Tetragonal AgAl3As2Te2 from first principles

The starting structure is a calculated one, made by putting other elements into a structure from the Materials Project or the Crystallography Open Database and relaxing it with the learned potential PET-OMat.

We optimised the atoms and lattice with plane-wave r2SCAN in our DFT code, keeping the symmetry. We then ran the hybrid HSE06 (VASP) on the result. For comparison we relaxed it with PBEsol (our DFT code).

Computing times, on virtual CPUs of a shared AMD EPYC server
Method | k-points | One run
r2SCAN (our DFT code) | 6×6×2 | 45 s on 1 CPU
PBEsol (our DFT code) | 6×6×2 | 25 s on 1 CPU
r2SCAN+D3(BJ) (our DFT code) | 6×6×2 | 35 s on 1 CPU
HSE06 (VASP) | 4×4×1 | not given
DD-RSH-CAM (VASP) | 4×4×1 | not given
One run is the wall time to compute the 8-atom cell from scratch, at fixed geometry with those k-points, plus any analysis of its bands, orbitals and charges, which differs between methods. One run of DD-RSH-CAM (VASP) leaves out the run for its permittivity.

Spin-orbit coupling is left out of the properties listed below, though the crystal holds Te.

The crystal is tetragonal (P-4m2). Its primitive cell in extended XYZ format, in Å:
8
Lattice="0 0 4.1399 -4.1399 0 0 0 -12.4132 0" pbc="T T T"
Al 0 -6.207 0
Al -2.07 -3.45 2.07
Al -2.07 -8.963 2.07
As -2.07 -4.828 0
As 0 -7.585 2.07
Ag 0 0 0
Te -2.07 -10.567 0
Te 0 -1.846 2.07

Ag has 4 Te at 2.77 Å.

Property | Method and value
Band gap (eV) | r2SCAN gives 1.19, HSE06 gives 1.60, PBEsol gives 0.79
Formation energy (eV/atom) | r2SCAN gives −0.502, PBEsol gives −0.337
Volume per atom (Å³) | r2SCAN gives 26.59, PBEsol gives 26.20
Mean static permittivity | r2SCAN gives 9.9
Bulk modulus (GPa) | PBEsol gives 60
Harmonic-mean electron mass (m_e) | r2SCAN gives 0.385, PBEsol gives 0.379

In r2SCAN the gap is indirect; the valence edge is mainly Te p. Local-orbital PBEsol in the program CP2K disagrees on the harmonic-mean electron mass, giving 0.088 m_e. LMBJ in the program VASP has no result, as it failed a test of convergence.

At 0 K, r2SCAN finds no imaginary vibration at the zone centre.